Crystal record: K2ThSnSe4 (P2/m)

The starting structure is a calculated one from the Alexandria database (agm004819925).

Structure relaxed by r2SCAN in our DFT code. Also run on that structure: the hybrid HSE06 (our DFT code). Relaxed separately: PBEsol (our DFT code) and the machine-learned potential PET-MAD-S 1.6+D3(BJ).

Computing times, on virtual CPUs of a shared AMD EPYC server
Method | k-points | One run
r2SCAN (our DFT code) | 3×6×3 | 60 s on 1 CPU
PBEsol (our DFT code) | 3×6×3 | 33 s on 1 CPU
r2SCAN+D3(BJ)-ATM (our DFT code) | 3×6×3 | 36 s on 1 CPU
HLE17 (VASP) | 3×6×3 | not given
B1WC (VASP) | 2×3×2 | not given
HSE06 (our DFT code) | 2×3×2 | 63 s on 1 CPU
PET-MAD-S 1.6+D3(BJ) | n/a | under 1 s on 1 CPU
One run is the wall time to compute the 8-atom cell from scratch, at fixed geometry with those k-points, plus any analysis of its bands, orbitals and charges, which differs between methods.

Spin-orbit coupling is left out of the properties listed below, though the crystal holds Th.

The crystal is monoclinic (P2/m). Its primitive cell in extended XYZ format, in Å:
8
Lattice="7.616 0 -0.0036 0 4.3649 0 -2.4477 0 7.5459" pbc="T T T"
K 0 0 0
K 3.808 2.182 -0.002
Se -0.004 0 5.356
Se 5.173 0 2.186
Se 1.187 2.182 2.185
Se 3.982 2.182 5.357
Sn 2.584 0 3.771
Th -1.224 2.182 3.773

K has 6 Se at 3.28 to 3.41 Å; Th has 6 Se at 2.89 to 2.96 Å; Sn has 6 Se at 3.04 Å.

At 0 K, r2SCAN finds no imaginary vibration at the zone centre.

Property | r2SCAN | HSE06 | PBEsol | PET-MAD-S 1.6+D3(BJ)
Band gap (eV) | 1.53 | 1.78 | 1.17 | n/a
Formation energy (eV/atom) | −1.495 | n/a | −1.283 | −1.531
Volume per atom (Å³) | 31.35 | n/a | 30.35 | 30.58
Mean static permittivity | n/a | n/a | 19.5 | n/a
Bulk modulus (GPa) | n/a | n/a | 35 | 35
Harmonic-mean electron mass (m_e) | 0.889 | n/a | 0.814 | n/a

In r2SCAN the gap is indirect; the valence edge is mainly Se p and Sn s; the conduction edge is mainly Th d.